Monoclinic NaLuAg8Sb4 from first principles

This crystal was derived from RbLuAg8Sb4 (C2/m; itself made from SrAg4Sb2 by substitution) by replacing Rb by Na.

How was it computed?
Structure relaxed by PBE in a DFT program. Relaxed separately: the machine-learned potential PET-OMAD-S.

Computing times, on virtual CPUs of a shared Intel Xeon (Granite Rapids) server
Method | k-points | One run
PBE | 7×7×4 | 3 min on 4 CPUs
PET-OMAD-S | n/a | under 1 s on 1 CPU
One run is the wall time to compute the 14-atom cell from scratch, at fixed geometry with those k-points, plus any analysis of its bands, orbitals and charges, which differs between methods.

The density of states is a broadened average over interpolated bands, and can be 20% or more from the value at the Fermi level itself.

Where are the atoms?
data_NaLuAg8Sb4
_symmetry_space_group_name_H-M 'C2/m'
_symmetry_Int_Tables_number 12
_cell_length_a 16.298
_cell_length_b 4.604
_cell_length_c 8.506
_cell_angle_alpha 90
_cell_angle_beta 105.7
_cell_angle_gamma 90
loop_
_atom_site_label
_atom_site_fract_x
_atom_site_fract_y
_atom_site_fract_z
Na1 0 0 0
Ag1 0.2844 0 0.4294
Ag2 0.2107 0 0.0766
Ag3 0.1623 0 0.7275
Ag4 0.6388 0 0.2137
Sb1 0.1013 0 0.384
Sb2 0.3934 0 0.1323
Lu1 0 0.5 0.5

What is known of its stability?
At 0 K, PET-OMAD-S finds no imaginary vibration at the zone centre.

What does the calculation predict?
Formation energy (eV/atom): PBE gives −0.165, PET-OMAD-S gives −0.159
Volume per atom (Å³): PBE gives 21.94, PET-OMAD-S gives 20.68
Bulk modulus (GPa): PET-OMAD-S gives 66
Density of states within 0.4 eV of E_F (states/eV per atom): PBE gives 0.19

It has no band gap in PBE.